Relaxed structures: GeSiN2O

A uniaxial stress strained GeSiN2O along [001]. Positive strain is tensile. Indices refer to the conventional cell of the ordered crystal (Cm). The atoms and the rest of the lattice relaxed, so that the only stress is the imposed one.

GeSiN2O (Cm), -2.4% uniaxial strain along [001], relaxed in PBEsol (VASP):
{"group": "Cm", "cell": {"a": 5.649, "b": 9.146, "c": 4.874, "beta": 90.48}, "sites": [["Ge", "4b", 0.3488, 0.3239, 0.726], ["N", "4b", 0.14, 0.198, 0.8839], ["N", "4b", 0.3874, 0.2758, 0.3662], ["O", "2a", 0.1974, 0, 0.3134], ["O", "2a", 0.2339, 0.5, 0.7883], ["Si", "4b", 0.1582, 0.1719, 0.2303]]}

GeSiN2O (Cm), -1.2% uniaxial strain along [001], relaxed in PBEsol (VASP):
{"group": "Cm", "cell": {"a": 5.643, "b": 9.129, "c": 4.934, "beta": 90.49}, "sites": [["Ge", "4b", 0.35, 0.323, 0.7254], ["N", "4b", 0.1394, 0.1997, 0.8869], ["N", "4b", 0.3879, 0.2745, 0.3687], ["O", "2a", 0.1951, 0, 0.3092], ["O", "2a", 0.2358, 0.5, 0.7834], ["Si", "4b", 0.1573, 0.1728, 0.23]]}

GeSiN2O (Cm), +1.2% uniaxial strain along [001], relaxed in PBEsol (VASP):
{"group": "Cm", "cell": {"a": 5.631, "b": 9.095, "c": 5.054, "beta": 90.51}, "sites": [["Ge", "4b", 0.3521, 0.3214, 0.7246], ["N", "4b", 0.1381, 0.2029, 0.8924], ["N", "4b", 0.3885, 0.2726, 0.3732], ["O", "2a", 0.1919, 0, 0.3005], ["O", "2a", 0.2394, 0.5, 0.7744], ["Si", "4b", 0.1557, 0.1743, 0.2296]]}

GeSiN2O (Cm), +2.4% uniaxial strain along [001], relaxed in PBEsol (VASP):
{"group": "Cm", "cell": {"a": 5.626, "b": 9.077, "c": 5.114, "beta": 90.53}, "sites": [["Ge", "4b", 0.3531, 0.3205, 0.7245], ["N", "4b", 0.1375, 0.2044, 0.8951], ["N", "4b", 0.3888, 0.2716, 0.3753], ["O", "2a", 0.1901, 0, 0.2961], ["O", "2a", 0.2413, 0.5, 0.7698], ["Si", "4b", 0.155, 0.1752, 0.2295]]}

GeSiN2O (Cm), +2.4% uniaxial strain along [001], other dimensions held, relaxed in PBEsol (VASP):
{"group": "Cm", "cell": {"a": 5.638, "b": 9.112, "c": 5.114, "beta": 90.52}, "sites": [["Ge", "4b", 0.3534, 0.3205, 0.7247], ["N", "4b", 0.1372, 0.2054, 0.8954], ["N", "4b", 0.389, 0.2707, 0.3757], ["O", "2a", 0.1873, 0, 0.2946], ["O", "2a", 0.2441, 0.5, 0.7691], ["Si", "4b", 0.1546, 0.1752, 0.2297]]}
